Relaxed structures: SnGeSe4

Sheets with different numbers of (100) layers were taken from layered SnGeSe4, stacked as in the bulk. Indices refer to the conventional cell of the ordered crystal (P2/m). On the hexagonal axes of the simpler crystal in which Ge and Sn aren't told apart, (100) is of the type {0001}. Each sheet stands free in vacuum, and its atoms and in-plane lattice relaxed.

A sheet of SnGeSe4 (P2/m), 4 layers, relaxed in PBE+D3(BJ) (GPAW):
24
Lattice="3.7163 0 0 0 6.4572 0 0 0 33.9158" pbc="T T F"
Se 1.858 1.169 6.481
Se 0 4.231 6.523
Ge 1.858 3.228 8.049
Sn 0 0.003 8.056
Se 0 2.236 9.576
Se 1.858 5.292 9.633
Se 1.858 1.159 12.406
Se 0 4.228 12.467
Ge 1.858 3.228 13.986
Sn 0 6.455 13.988
Se 0 2.228 15.507
Se 1.858 5.292 15.568
Se 1.858 1.155 18.347
Se 0 4.219 18.409
Ge 1.858 3.219 19.93
Sn 0 6.449 19.927
Se 0 2.219 21.449
Se 1.858 5.288 21.51
Se 1.858 1.155 24.283
Se 0 4.211 24.34
Ge 1.858 3.22 25.867
Sn 0 6.444 25.86
Se 0 2.216 27.393
Se 1.858 5.278 27.435
